Crystal record: Sb2CrS6 (C2/m)

The starting structure is a calculated one from the Alexandria database (agm005757322).

Method
The geometry is from r2SCAN+rVV10 (our DFT code, 500 eV cutoff) under symmetry constraints. Values from rVV10 (our DFT code) follow a separate relaxation.

Computing times, on virtual CPUs of a shared AMD EPYC server
Method | k-points | One run
r2SCAN+rVV10 (our DFT code) | 9×5×4 | 91 s on 4 CPUs
r2SCAN+rVV10 (VASP) | 9×5×4 | not given
rVV10 (our DFT code) | 9×5×4 | 2.2 min on 1 CPU
r2SCAN (our DFT code) | 9×5×4 | 1.8 min on 1 CPU
OFR2 (VASP) | 9×5×4 | not given
HSE06 (our DFT code) | 9×5×4 | 2.1 min on 8 CPUs
PBEsol+DMFT (w2dynamics) | 10×6×10 | not given
One run is the wall time to compute the 9-atom cell from scratch, at fixed geometry with those k-points, plus any analysis of its bands, orbitals and charges, which differs between methods. DMFT's k-points and times are for primitive cells, which can have fewer atoms, and one run covers its bands and all the iterations of its loop.

r2SCAN+rVV10 tends to overstate a metal's moments. The formation energy's elemental references include the S8 molecule. The density of states is a broadened average over interpolated bands, and can be 20% or more from the value at the Fermi level itself. Bulk Sb2CrS6 was computed with parallel spins. At its relaxed geometry under rVV10, the lower of two antiparallel starts ends within 15 meV per magnetic atom, so the true order is left open.

Structure
data_Sb2CrS6
_symmetry_space_group_name_H-M 'C2/m'
_symmetry_Int_Tables_number 12
_cell_length_a 15.577
_cell_length_b 3.596
_cell_length_c 7.201
_cell_angle_alpha 90
_cell_angle_beta 103.2
_cell_angle_gamma 90
loop_
_atom_site_label
_atom_site_fract_x
_atom_site_fract_y
_atom_site_fract_z
S1 0.1585 0 0.0737
S2 0.1653 0 0.5891
S3 0.497 0 0.2259
Cr1 0 0 0
Sb1 0.6606 0 0.3271

Properties
Property | r2SCAN+rVV10 | rVV10
Formation energy (eV/atom) | −0.503 | −0.400
Spin moment per atom (μB) | 0.27 | 0.25
Volume per atom (Å³) | 21.82 | 22.47
Bulk modulus (GPa) | n/a | 38
Density of states at E_F (states/eV per atom) | 0.31 | 0.36
Shear modulus (GPa) | n/a | 21
Highest phonon at Γ (cm⁻¹) | n/a | 328

It has no band gap in r2SCAN+rVV10, and the states at the Fermi level are mainly S p and Sb s. It has none in HSE06 either. Dynamical mean-field theory (PBEsol+DMFT in w2dynamics; U = 4.5 eV and J = 0.7 eV on Cr d; a static U of 3 eV on S p and 2 eV on Sb p) describes the paramagnet at 600 K. Such results depend on U and J, and some true Mott insulators stay metals. The paramagnet is a metal whose carriers scatter off the localised d electrons of Cr, so no mass enhancement is given. It has unscreened d moments of up to 2.9 μB.

Stability
At 0 K, rVV10 finds no imaginary vibration at the zone centre.